Magnetic moments of Hf4Ti4Co7In15 (Imm2)

The starting structure is that of Ti8Rh7Al15 (Imm2), with Rh replaced by Co, the Ti on one of its sites replaced by Hf, and Al replaced by In.

Method
VASP relaxed the atoms and the lattice in PBE, with PBE PAW potentials (Ti_pv, Co, In_d, Hf_pv), a 520 eV cutoff, Gaussian smearing of 0.1 eV and 4×4×4 k-points along the computed cell's own vectors. The spins are collinear and spin–orbit coupling is left out, so no moment has an orbital part. An atom's moment is the part within a sphere round it, so the atoms' moments needn't add up to the cell's. In a test, such moments on V to Ni lay typically 0.2 to 0.4 μB from measured ordered moments.

Computing times, on virtual CPUs of a shared Intel Xeon server
Method | k-points | Work | Runs | Total CPU time
PBE (VASP) | 4×4×4 | 1 cell of 30 atoms, relaxed | 3 | 21 h
A total includes any relaxation, mostly from another method's geometry, and further runs for band edges, spin states, other properties or references, whose cells and meshes can differ.

The PBE formation energy is against the pure elements, each relaxed by the same method, and has no fitted corrections. In a test on known compounds, such values lay typically 0.05 eV per atom from measured enthalpies, and over 0.18 in one case of ten. It doesn't show whether the crystal is stable against other compounds.

Structure
The crystal is orthorhombic (Imm2). Its 30-atom cell in JSON:
{"lattice_angstrom": [[-4.5677, 4.5969, 6.5156], [4.5677, -4.5969, 6.5156], [4.5677, 4.5969, -6.5156]], "species": ["Ti", "Ti", "Ti", "Ti", "Co", "Co", "Co", "Co", "Co", "Co", "Co", "In", "In", "In", "In", "In", "In", "In", "In", "In", "In", "In", "In", "In", "In", "In", "Hf", "Hf", "Hf", "Hf"], "fractional": [[0.7776, 0.2776, 0.5], [0.2111, 0.7111, 0.5], [0.6225, 0.8838, 0.2613], [0.6225, 0.3612, 0.7387], [0.5037, 0.993, 0.0218], [0.9712, 0.993, 0.4893], [0.5032, 0.5032, 0.0], [0.9712, 0.4819, 0.9782], [0.5037, 0.4819, 0.5107], [0.0002, 0.0002, 0.0], [0.5091, 0.0091, 0.5], [0.9966, 0.4966, 0.5], [0.8444, 0.644, 0.7997], [0.8444, 0.0447, 0.2003], [0.4659, 0.6527, 0.8132], [0.8395, 0.6527, 0.1868], [0.1616, 0.3547, 0.1931], [0.1616, 0.9685, 0.8069], [0.5516, 0.3497, 0.202], [0.1477, 0.3497, 0.798], [0.135, 0.8732, 0.2617], [0.6115, 0.8732, 0.7383], [0.386, 0.1277, 0.7417], [0.386, 0.6443, 0.2583], [0.856, 0.1241, 0.7318], [0.3923, 0.1241, 0.2682], [0.7893, 0.7326, 0.5098], [0.2228, 0.7326, 0.9433], [0.2228, 0.2795, 0.4902], [0.7893, 0.2795, 0.0567]]}

Spin moments in μB, in the same order of atoms:
PBE: −0.22 −0.02 −0.02 −0.02 −0.05 −0.05 0.11 −0.05 −0.05 0.59 −0.14 0.00 0.00 0.00 0.00 0.00 0.00 0.00 0.00 0.00 0.00 0.00 0.00 0.00 0.00 0.00 0.02 0.02 0.02 0.02

Results
Net spin moment of the 30-atom cell: PBE gives 0.06 μB
Formation energy: PBE gives −0.080 eV/atom
Volume: PBE gives 18.24 Å³ per atom

In PBE the state given has parallel spins, and no gap or one of under 0.1 eV. Its spins started with sizes of 2.5 μB on Co. The crystal was relaxed from a start with parallel spins. No other order was tried, so the true one is left open. The relaxation kept the symmetry of the atoms and their starting spins. Any distortions of under 0.02 Å were then averaged out.